Crystal record: MnCo4O5 (P3m1)

The starting structure is that of MgZn4O5 (P3m1), with Mg replaced by Mn, and Zn replaced by Co.

VASP relaxed the atoms and the lattice in PBE+U, with PBE PAW potentials (O, Mn_pv, Co), a 520 eV cutoff, Gaussian smearing of 0.05 eV, U = 3.9 eV on Mn d, U = 3.32 eV on Co d and 8×8×1 k-points along the computed cell's own vectors. r2SCAN was run once at that geometry, with no U, from the same starting spins. The spins are collinear and spin–orbit coupling is left out, so no moment has an orbital part. An atom's moment is the part within a sphere round it, so the atoms' moments needn't add up to the cell's. In a test, such moments on V to Ni lay typically 0.2 to 0.4 μB from measured ordered moments. In a test, a search of spin orders like the one below ended with antiparallel spins for three in four known antiferromagnets, and with parallel ones for seven in eight ferromagnets.

Computing times, on virtual CPUs of a shared Intel Xeon server
Method | k-points | Work | Runs | Total CPU time
PBE+U (VASP) | 8×8×1 | 1 cell of 20 atoms, relaxed | 7 | 5 h
r2SCAN (VASP) | 8×8×1 | 1 cell of 20 atoms, fixed geometry | 1 | 2.2 h
A total includes any relaxation, mostly from another method's geometry, and further runs for band edges, spin states, other properties or references, whose cells and meshes can differ.

The PBE+U formation energy is against the pure elements, each relaxed by the same method but with no U on Mn or Co. It includes the fitted corrections of Wang et al. (2021) that the Materials Project uses: −0.687 eV for each O, −1.668 eV for each Mn and −1.638 eV for each Co. In a test on known compounds, such values lay typically 0.05 eV per atom from measured enthalpies, and over 0.18 in one case of ten. It doesn't show whether the crystal is stable against other compounds.

Net spin moment of the 20-atom cell: PBE+U gives 4.00 μB, r2SCAN gives 4.00 μB
Formation energy: PBE+U gives −1.409 eV/atom
Volume: PBE+U gives 12.57 Å³ per atom

In PBE+U the state given has antiparallel spins that don't cancel, and a gap at the computed k-points. Its spins started with sizes of 5 μB on Mn and 4 μB on Co. The crystal was first relaxed from a start with parallel spins, and two other patterns of signs were then tried at that geometry. The lower lay 41 meV per atom of Co or Mn below the first state, so it was relaxed in its turn and is the one given. The first had parallel spins, with a net moment of 34.00 μB for this cell. An order that wasn't tried may lie lower. The relaxation kept the symmetry of the atoms and their starting spins. Any distortions of under 0.02 Å were then averaged out.

The crystal is trigonal, P3m1 (No. 156), with a = 3.308 Å, c = 26.534 Å. These and the sites are of the conventional cell, and the computed one has 20 atoms.

Element | Site | Position | Spin moment in PBE+U (μB) | Spin moment in r2SCAN (μB)
O | 1a | 0, 0, 0.8960 | 0.08 | 0.11
O | 1a | 0, 0, 0.6995 | 0.08 | 0.11
O | 1a | 0, 0, 0.5029 | 0.08 | 0.11
O | 1a | 0, 0, 0.3065 | 0.04 | 0.09
O | 1a | 0, 0, 0.1013 | 0.04 | 0.09
O | 1b | 1/3, 2/3, 0.7978 | −0.08 | −0.11
O | 1b | 1/3, 2/3, 0.6012 | −0.08 | −0.11
O | 1b | 1/3, 2/3, 0.4047 | −0.08 | −0.11
O | 1b | 1/3, 2/3, 0.1997 | −0.10 | −0.13
O | 1b | 1/3, 2/3, 0.9946 | −0.10 | −0.14
Mn | 1b | 1/3, 2/3, 0.2774 | 4.54 | 4.41
Mn | 1b | 1/3, 2/3, 0.0723 | 4.54 | 4.41
Co | 1a | 0, 0, 0.9702 | −2.65 | −2.56
Co | 1a | 0, 0, 0.7738 | −2.66 | −2.58
Co | 1a | 0, 0, 0.5772 | −2.66 | −2.57
Co | 1a | 0, 0, 0.3807 | −2.66 | −2.57
Co | 1a | 0, 0, 0.1755 | −2.65 | −2.56
Co | 1b | 1/3, 2/3, 0.8720 | 2.66 | 2.57
Co | 1b | 1/3, 2/3, 0.6755 | 2.66 | 2.57
Co | 1b | 1/3, 2/3, 0.4789 | 2.66 | 2.58